Relaxed structures: Sr2TiSnO6

Films of Sr2TiSnO6 with (100) faces were cut to different thicknesses. Each has the bulk's composition, and bare surfaces. The in-plane lattice was held at the bulk's, and all atoms relaxed.

The (100) surface of Sr2TiSnO6 (I4/m), 5.6 Å film, relaxed in PBE:
20
Lattice="8.1072 0 0 0 5.647 0 0 0 18.243" pbc="T T F"
O 0 1.186 6.735
O 4.054 4.09 6.717
Sr 2.03 5.499 7.376
Sr 6.077 5.499 7.376
Sn 0 2.569 8.124
Ti 4.054 2.953 8.059
O 4.054 0.983 8.189
O 2.07 2.829 8.167
O 6.038 2.829 8.167
O 0 4.587 8.509
O 4.054 3.883 9.734
Sn 4.054 0.254 10.119
O 0 1.841 10.054
O 1.984 5.642 10.076
O 6.123 5.642 10.076
Ti 0 5.517 10.184
Sr 2.024 2.971 10.867
Sr 6.083 2.971 10.867
O 4.054 1.637 11.508
O 0 4.381 11.526
